Magnetic moments of LiScV2O7 (C2)

The starting structure is that of LiScAs2O7 (C2), with As replaced by V.

VASP relaxed the atoms and the lattice in PBE+U, with PBE PAW potentials (Li_sv, O, Sc_sv, V_pv), a 520 eV cutoff, Gaussian smearing of 0.05 eV, U = 3.25 eV on V d and 4×4×5 k-points along the computed cell's own vectors. r2SCAN was run once at that geometry, with no U, from the same starting spins. The spins are collinear and spin–orbit coupling is left out, so no moment has an orbital part. An atom's moment is the part within a sphere round it, so the atoms' moments needn't add up to the cell's.

Computing times, on virtual CPUs of a shared Intel Xeon server
Method | k-points | Work | Runs | Total CPU time
PBE+U (VASP) | 4×4×5 | 1 cell of 11 atoms, relaxed | 5 | 67 min
r2SCAN (VASP) | 4×4×5 | 1 cell of 11 atoms, fixed geometry | 1 | 11 min
A total includes any relaxation, mostly from another method's geometry, and further runs for band edges, spin states, other properties or references, whose cells and meshes can differ.

The PBE+U formation energy is against the pure elements, each relaxed by the same method but with no U on V. It includes the fitted corrections of Wang et al. (2021) that the Materials Project uses: −0.687 eV for each O and −1.700 eV for each V. In a test on known compounds, such values lay typically 0.05 eV per atom from measured enthalpies, and over 0.18 in one case of ten. It doesn't show whether the crystal is stable against other compounds.

The crystal is monoclinic, C2 (No. 5), with a = 7.123 Å, b = 8.602 Å, c = 5.020 Å, β = 105.2°. These and the sites are of the conventional cell, and the computed one has 11 atoms.

Element | Site | Position | Spin moment in PBE+U (μB) | Spin moment in r2SCAN (μB)
Li | 2a | 0, 0.2563, 0 | 0.00 | 0.00
O | 4c | 0.1060, 0.4431, 0.2816 | 0.00 | 0.00
O | 4c | 0.1718, 0.7908, 0.2468 | 0.00 | 0.00
O | 2b | 0, 0.0301, 1/2 | 0.00 | 0.00
O | 4c | 0.2566, 0.1065, 0.1820 | 0.00 | 0.00
Sc | 2a | 0, 0.6239, 0 | 0.00 | 0.00
V | 4c | 0.2847, 0.4665, 0.5914 | 0.00 | 0.00

Net spin moment of the 11-atom cell: PBE+U gives 0.00 μB, r2SCAN gives 0.01 μB
Formation energy: PBE+U gives −2.776 eV/atom
Volume: PBE+U gives 13.49 Å³ per atom

In PBE+U the state given has no atom with a moment of 0.1 μB or more, and a gap at the computed k-points. Its spins started with sizes of 3 μB on V. The crystal was first relaxed from a start with parallel spins, and two other patterns of signs were then tried at that geometry. Both ended with much the same moments as the first. An order that wasn't tried may lie lower. The relaxation kept the symmetry of the atoms and their starting spins. Any distortions of under 0.02 Å were then averaged out.